Relaxed structures: SnZrBr6

In SnZrBr6, one Br atom in 24 was replaced by S or Se. All runs used one cell of 32 atoms, in which the atoms and the lattice relaxed.

SnZrBr6 (R-3), relaxed in r2SCAN (our DFT code):
{"group": "R-3", "cell": {"a": 6.908, "c": 19.022}, "sites": [["Br", "18f", 0.01, 0.3628, 0.5877], ["Sn", "3b", 0, 0, 0.5], ["Zr", "3a", 0, 0, 0]]}

SnZrBr6 (R-3), relaxed in PBEsol (our DFT code):
{"group": "R-3", "cell": {"a": 6.824, "c": 18.703}, "sites": [["Br", "18f", 0.0061, 0.3632, 0.5872], ["Sn", "3b", 0, 0, 0.5], ["Zr", "3a", 0, 0, 0]]}

SnZrBr6 (R-3), relaxed in r2SCAN+D3(BJ) (our DFT code):
{"group": "R-3", "cell": {"a": 6.829, "c": 18.876}, "sites": [["Br", "18f", 0.0041, 0.6412, 0.5874], ["Sn", "3b", 0, 0, 0.5], ["Zr", "3a", 0, 0, 0]]}

SnZrBr6 (R-3), relaxed in LDA (CP2K):
{"group": "R-3", "cell": {"a": 6.688, "c": 18.326}, "sites": [["Br", "18f", 0.0051, 0.3702, 0.4132], ["Sn", "3b", 0, 0, 0.5], ["Zr", "3a", 0, 0, 0]]}

S substituting for Br in SnZrBr6 (R-3), 1 in 24, relaxed in r2SCAN (our DFT code):
32
Lattice="-6.8976 -3.9984 6.3276 -6.7848 3.9303 -6.247 -0.0024 -7.9721 -6.3148" pbc="T T T"
Sn -6.768 -0.056 -9.359
Br -5.881 -6.085 -7.792
Br -9.087 -3.815 -7.822
Br -5.579 -2.212 -7.74
Zr -0.018 -7.955 -6.301
Zr -9.976 -2.076 -6.056
Br -11.356 -4.007 -4.901
Br -4.674 -7.865 -4.828
Br -8.009 -6.167 -4.765
Br -1.198 -6.138 -4.815
Br -4.615 -0.182 -4.826
Br -11.521 -7.863 -4.742
Br -4.426 -3.937 -4.702
Br -7.75 2.017 -4.715
S -8.084 -2.211 -4.622
Sn -6.888 -4.025 -3.294
Sn -10.247 1.918 -3.064
Sn -3.418 1.947 -3.138
Br -5.59 -5.798 -1.578
Br -5.958 -10.03 -1.507
Br -9.32 -4.121 -1.55
Br -5.696 -1.909 -1.516
Br -2.185 -0.16 -1.479
Br -9.131 -7.868 -1.393
Br -12.494 -1.859 -1.413
Br -9.016 -0.194 -1.416
Br -2.3 -4.018 -1.34
Zr -10.289 -5.992 0.023
Zr -6.811 -0.089 0
Br -7.811 -1.963 1.542
Br -8.179 -5.848 1.552
Br -4.567 -4.184 1.551

S substituting for Br in SnZrBr6 (R-3), 1 in 24, relaxed in PBEsol (our DFT code):
32
Lattice="-6.8129 -3.9566 6.2192 -6.7046 3.8826 -6.1476 -0.0099 -7.8686 -6.202" pbc="T T T"
Br -5.835 -5.995 -7.665
Br -8.959 -3.766 -7.713
Br -5.521 -2.215 -7.624
Zr -0.018 -7.854 -6.194
Zr -3.369 -1.988 -6.179
Zr -9.888 -2.026 -5.983
Br -4.605 -7.773 -4.76
Br -11.207 -3.985 -4.818
Br -11.374 -7.734 -4.659
Br -7.943 -6.109 -4.667
Br -1.216 -6.053 -4.724
Br -4.587 -0.183 -4.739
Br -4.358 -3.902 -4.603
S -7.995 -2.151 -4.558
Br -7.646 1.978 -4.638
Sn -6.825 -3.917 -3.174
Sn -3.367 1.938 -3.085
Sn -13.492 -4.01 -3.014
Sn -10.129 1.893 -3.018
Br -5.906 -9.879 -1.486
Br -5.505 -5.763 -1.538
Br -9.224 -4.059 -1.526
Br -5.605 -1.904 -1.491
Br -2.165 -0.175 -1.469
Br -8.989 -7.777 -1.379
Br -12.311 -1.836 -1.405
Br -8.906 -0.249 -1.434
Br -2.289 -3.933 -1.318
Zr -6.76 -0.069 0.013
Br -8.061 -5.766 1.532
Br -4.559 -4.134 1.539
Br -7.707 -1.977 1.526

S substituting for Br in SnZrBr6 (R-3), 1 in 24, relaxed in r2SCAN+D3(BJ) (our DFT code):
32
Lattice="-6.815 -3.9495 6.2771 -6.709 3.8873 -6.1999 -0.0008 -7.8767 -6.2639" pbc="T T T"
Br -8.949 -3.78 -7.762
Br -5.821 -5.977 -7.724
Br -5.528 -2.217 -7.692
Zr -0.014 -7.863 -6.251
Zr -9.872 -2.032 -6.019
Br -4.6 -7.751 -4.786
Br -1.222 -6.061 -4.769
Br -11.195 -3.99 -4.844
Br -4.595 -0.181 -4.785
Br -11.365 -7.726 -4.703
Br -7.949 -6.098 -4.717
Br -4.358 -3.916 -4.654
Br -7.647 1.965 -4.678
S -7.968 -2.132 -4.594
Sn -6.827 -3.949 -3.243
Sn -3.37 1.938 -3.109
Sn -13.503 -4.001 -3.03
Br -5.539 -5.776 -1.569
Br -5.905 -9.865 -1.494
Br -9.217 -4.036 -1.537
Br -5.594 -1.894 -1.514
Br -2.179 -0.186 -1.474
Br -8.982 -7.768 -1.397
Br -12.31 -1.825 -1.411
Br -8.921 -0.23 -1.422
Br -2.3 -3.937 -1.345
Zr -10.176 -5.928 0.033
Zr -6.742 -0.079 0.003
Br -8.05 -5.752 1.535
Br -4.564 -4.132 1.54
Br -7.703 -1.982 1.531
Sn -3.434 -1.986 3.157

S substituting for Br in SnZrBr6 (R-3), 1 in 24, relaxed in HSE06 (our DFT code):
32
Lattice="-7.0041 -4.0547 6.3729 -6.875 3.9901 -6.2728 0.0089 -8.1052 -6.3607" pbc="T T T"
Sn -3.511 -6.111 -9.445
Sn -6.882 -0.074 -9.303
Br -9.248 -3.834 -7.854
Br -5.917 -6.205 -7.833
Br -5.676 -2.22 -7.776
Zr -0.02 -8.072 -6.341
Zr -10.027 -2.144 -6.024
Br -11.531 -3.959 -4.958
Br -1.148 -6.26 -4.858
Br -8.067 -6.246 -4.851
Br -11.72 -8.054 -4.753
Br -4.764 -7.992 -4.836
Br -4.524 -4.001 -4.775
Br -4.664 -0.234 -4.846
Br -7.876 2.089 -4.732
S -8.155 -2.275 -4.607
Sn -6.909 -4.206 -3.457
Sn -10.334 1.934 -3.095
Br -5.713 -5.791 -1.607
Br -9.485 -4.258 -1.551
Br -5.997 -10.288 -1.504
Br -5.783 -1.886 -1.51
Br -2.184 -0.121 -1.467
Br -9.401 -8.01 -1.383
Br -12.751 -1.903 -1.371
Br -9.081 -0.105 -1.406
Br -2.306 -4.132 -1.332
Zr -10.457 -6.02 0.011
Zr -6.843 -0.138 -0.009
Br -8.389 -6.023 1.553
Br -4.501 -4.244 1.55
Br -7.929 -1.888 1.553

S substituting for Br in SnZrBr6 (R-3), 1 in 24, relaxed in LDA (CP2K):
32
Lattice="-6.6792 -3.8738 6.1059 -6.5724 3.8109 -6.0289 -0.001 -7.713 -6.0853" pbc="T T T"
Br -8.69 -3.705 -7.552
Br -5.743 -5.805 -7.516
Br -5.428 -2.23 -7.486
Zr -0.013 -7.701 -6.074
Zr -3.292 -1.95 -6.058
Zr -9.717 -1.978 -5.885
Br -10.905 -3.973 -4.679
Br -11.118 -7.514 -4.552
Br -4.48 -7.537 -4.649
Br -7.857 -5.992 -4.575
Br -1.265 -5.948 -4.62
Br -4.573 -0.199 -4.631
Br -4.221 -3.886 -4.513
S -7.799 -1.997 -4.493
Br -7.463 1.872 -4.546
Sn -6.709 -3.791 -3.133
Sn -3.369 -9.657 -3.014
Sn -13.222 -3.923 -2.956
Sn -3.299 1.898 -3.023
Br -5.43 -5.756 -1.511
Br -9.075 -3.9 -1.479
Br -5.407 -1.857 -1.458
Br -5.828 -9.606 -1.437
Br -8.72 -7.59 -1.37
Br -11.997 -1.777 -1.376
Br -8.738 -0.308 -1.433
Br -2.156 -0.24 -1.443
Br -2.3 -3.799 -1.319
Zr -6.626 -0.057 0.019
Br -7.859 -5.577 1.514
Br -4.554 -4.062 1.508
Br -7.51 -1.993 1.501

Se substituting for Br in SnZrBr6 (R-3), 1 in 24, spin-polarized, relaxed in r2SCAN (our DFT code) (doubtful):
32
Lattice="-6.9198 -4.0397 6.3778 -6.8534 4.0012 -6.3284 0.0001 -7.9577 -6.3007" pbc="T T T"
Sn -6.868 -0.087 -9.394
Br -9.141 -3.88 -7.858
Br -5.873 -6.109 -7.797
Br -5.606 -2.16 -7.771
Zr -10.351 -2.096 -6.299
Zr -13.757 -7.967 -6.226
Br -4.674 -7.948 -4.854
Se -8.054 -1.761 -4.928
Br -7.986 -6.194 -4.758
Br -1.235 -6.122 -4.76
Br -4.656 -0.148 -4.785
Br -7.866 2.116 -4.795
Br -11.628 -7.834 -4.714
Br -11.153 -3.973 -4.735
Br -4.523 -3.896 -4.712
Sn -6.946 -3.598 -3.503
Sn -3.426 1.968 -3.122
Br -5.543 -6.012 -1.564
Br -5.712 -1.934 -1.526
Br -9.033 -0.21 -1.478
Br -2.185 -0.093 -1.476
Br -5.967 -10.012 -1.384
Br -9.378 -4.081 -1.402
Br -2.31 -4.076 -1.383
Br -12.605 -1.813 -1.422
Br -9.207 -7.87 -1.313
Zr -6.921 -0.071 0.018
Zr -10.32 -5.93 0.058
Br -4.681 -4.227 1.488
Br -7.834 -1.988 1.55
Br -8.264 -5.94 1.656
Sn -3.521 -2.034 3.144

Se substituting for Br in SnZrBr6 (R-3), 1 in 24, spin-polarized, relaxed in PBEsol (our DFT code):
32
Lattice="-6.82 -3.9465 6.2246 -6.7383 3.895 -6.1675 -0.0039 -7.8657 -6.2116" pbc="T T T"
Zr -6.746 -3.968 -12.368
Sn -6.729 -0.058 -9.238
Br -5.851 -5.986 -7.676
Br -9.028 -3.789 -7.732
Br -5.518 -2.199 -7.642
Zr -3.367 -1.985 -6.184
Zr -10.046 -2.027 -6.083
Br -4.619 -7.779 -4.766
Br -11.404 -7.73 -4.68
Br -7.946 -6.106 -4.667
Br -1.211 -6.068 -4.723
Br -11.139 -3.968 -4.739
Se -7.919 -1.899 -4.675
Br -4.573 -0.173 -4.74
Br -7.678 1.978 -4.661
Br -4.365 -3.891 -4.612
Sn -6.85 -3.834 -3.205
Sn -3.373 1.948 -3.085
Br -5.538 -5.828 -1.579
Br -5.887 -9.862 -1.467
Br -9.22 -4.04 -1.487
Br -5.622 -1.89 -1.477
Br -2.155 -0.167 -1.472
Br -8.997 -7.766 -1.381
Br -12.354 -1.825 -1.427
Br -8.935 -0.236 -1.44
Br -2.326 -3.93 -1.349
Zr -6.797 -0.047 0.018
Br -8.063 -5.78 1.541
Br -4.642 -4.132 1.486
Br -7.733 -1.967 1.535
Sn -3.46 -2.018 3.097

Se substituting for Br in SnZrBr6 (R-3), 1 in 24, spin-polarized, relaxed in r2SCAN+D3(BJ) (our DFT code):
32
Lattice="-6.8312 -3.9641 6.3025 -6.7532 3.9205 -6.2438 0.0012 -7.8673 -6.262" pbc="T T T"
Zr -6.755 -3.934 -12.485
Sn -6.762 -0.064 -9.306
Br -9.007 -3.832 -7.786
Br -5.834 -5.984 -7.733
Br -5.535 -2.196 -7.709
Zr -10.165 -2.06 -6.199
Br -4.606 -7.791 -4.801
Se -7.935 -1.807 -4.803
Br -4.596 -0.163 -4.754
Br -11.423 -7.718 -4.703
Br -7.942 -6.112 -4.706
Br -1.236 -6.061 -4.744
Br -11.074 -3.976 -4.719
Br -4.399 -3.9 -4.664
Br -7.704 2.008 -4.714
Sn -6.848 -3.706 -3.395
Br -5.525 -5.898 -1.58
Br -5.611 -1.901 -1.501
Br -2.169 -0.154 -1.476
Br -5.896 -9.851 -1.426
Br -9.01 -7.763 -1.355
Br -9.248 -4.005 -1.444
Br -2.323 -3.959 -1.362
Br -12.38 -1.812 -1.421
Br -8.949 -0.236 -1.443
Zr -10.186 -5.881 0.034
Zr -6.802 -0.055 0.01
Br -4.671 -4.159 1.492
Br -7.73 -1.984 1.548
Br -8.092 -5.808 1.597
Sn -3.478 -2.023 3.134
Sn -10.193 -2.004 3.18

Se substituting for Br in SnZrBr6 (R-3), 1 in 24, spin-polarized, relaxed in LDA (CP2K):
32
Lattice="-6.6912 -3.8646 6.104 -6.6175 3.8219 -6.0501 -0.0002 -7.7121 -6.0934" pbc="T T T"
Zr -6.621 -3.886 -12.134
Sn -6.61 -0.06 -9.069
Br -8.767 -3.729 -7.572
Br -5.775 -5.8 -7.532
Br -5.437 -2.22 -7.499
Zr -9.89 -1.987 -5.985
Br -4.505 -7.538 -4.66
Br -11.168 -7.511 -4.582
Br -7.877 -5.997 -4.575
Br -1.267 -5.965 -4.621
Br -10.882 -3.952 -4.625
Se -7.757 -1.786 -4.601
Br -4.553 -0.176 -4.634
Br -7.503 1.879 -4.569
Br -4.24 -3.874 -4.522
Sn -6.744 -3.727 -3.18
Sn -9.996 -9.663 -3.009
Br -5.459 -5.812 -1.551
Br -9.086 -3.884 -1.451
Br -5.439 -1.845 -1.453
Br -5.817 -9.594 -1.432
Br -8.737 -7.581 -1.372
Br -2.346 -3.8 -1.351
Br -12.058 -1.772 -1.407
Br -8.785 -0.285 -1.43
Br -2.148 -0.23 -1.445
Zr -9.989 -5.809 0.038
Zr -6.664 -0.043 0.014
Br -7.877 -5.596 1.522
Br -4.629 -4.063 1.46
Br -7.542 -1.985 1.506
Sn -3.394 -1.961 3.038
